Relaxed structures: V3Ge

In V3Ge, every Ge atom was replaced by Si, Ga, Sn or Pb. Each began in the structure of V3Ge, and the atoms and the lattice relaxed within its symmetry.

V3Ga (Pm-3n), relaxed in r2SCAN (VASP):
{"group": "Pm-3n", "cell": {"a": 4.759}, "sites": [["Ga", "2a", 0, 0, 0], ["V", "6c", 0, 0.5, 0.25]]}

V3Pb (Pm-3n), relaxed in r2SCAN (VASP):
{"group": "Pm-3n", "cell": {"a": 4.997}, "sites": [["Pb", "2a", 0, 0, 0], ["V", "6c", 0, 0.5, 0.25]]}

V3Pb (Pm-3n), relaxed in PBEsol (VASP):
{"group": "Pm-3n", "cell": {"a": 4.958}, "sites": [["Pb", "2a", 0, 0, 0], ["V", "6c", 0, 0.5, 0.25]]}

V3Pb (Pm-3n), held on the lattice of V3Ge, relaxed in r2SCAN (VASP):
{"group": "Pm-3n", "cell": {"a": 4.741}, "sites": [["Pb", "2a", 0, 0, 0], ["V", "6c", 0, 0.5, 0.25]]}

V3Pb (Pm-3n), held on the lattice of V3Ge, relaxed in PBEsol (VASP):
{"group": "Pm-3n", "cell": {"a": 4.707}, "sites": [["Pb", "2a", 0, 0, 0], ["V", "6c", 0, 0.5, 0.25]]}
